Orthorhombic Pb4Sn2S2TeSe3 from first principles

This crystal was modelled from Pb2SnSSe2 (I4/mmm; itself made from PbSe by substitution) by replacing 25% of the Se by Te in an ordered pattern.

We optimised the atoms and lattice with plane-wave HSE06 in VASP, keeping the symmetry. For comparison we relaxed it with r2SCAN (VASP).

Computing times, on virtual CPUs of a shared Intel Xeon server
Method | k-points | One run
HSE06 (VASP) | 2×2×2 | 5.3 min on 12 CPUs
r2SCAN (VASP) | 4×4×4 | 3.5 min on 6 CPUs
LAK (VASP) | 4×4×4 | 11 min on 1 CPU
One run is the wall time to compute the 12-atom cell from scratch, at fixed geometry with those k-points, plus any analysis of its bands, orbitals and charges, which differs between methods. Semilocal runs correct the energies, forces and stresses of HSE06 (VASP) for a coarse k-mesh, and a single run's time leaves them out.

A machine-learned potential finds that this structure, once disturbed, distorts and gains at least 21 meV per atom. Spin-orbit coupling is left out of the properties listed below, though the crystal holds Pb and Te. The formation energy's elemental references include the S8 molecule. The HSE06 k-mesh is coarse, which can put its gap about 0.1 eV off.

{"space_group": "Amm2 (No. 38)", "abc_angstrom": [6.112, 6.116, 18.949], "angles": [90, 90, 90], "sites": [["S", "2a", 0, 0, 0.5025], ["S", "2b", 0.5, 0, 0.9986], ["Te", "2b", 0.5, 0, 0.3191], ["Se", "2a", 0, 0, 0.8273], ["Se", "2a", 0, 0, 0.151], ["Se", "2b", 0.5, 0, 0.6524], ["Sn", "2a", 0, 0, 0.0065], ["Sn", "2b", 0.5, 0, 0.5081], ["Pb", "2a", 0, 0, 0.3554], ["Pb", "2b", 0.5, 0, 0.8512], ["Pb", "2b", 0.5, 0, 0.156], ["Pb", "2a", 0, 0, 0.6719]]}

Method | Band gap (eV) | Formation energy (eV/atom) | Volume per atom (Å³) | Harmonic-mean electron mass (m_e)
HSE06 | 1.16 | −0.452 | 29.51 | n/a
r2SCAN | 0.86 | −0.514 | 29.60 | 1.238

In HSE06 the gap is nearly direct in this ordered cell. PBEsol in the program VASP disagrees on the band gap, giving 0.27 eV. EV93 in the program VASP disagrees on the harmonic-mean electron mass, giving 1.577 m_e.

At 0 K, the machine-learned potential MACE-MPA-0 finds it unstable, with imaginary vibration at the zone centre (down to 122i cm⁻¹).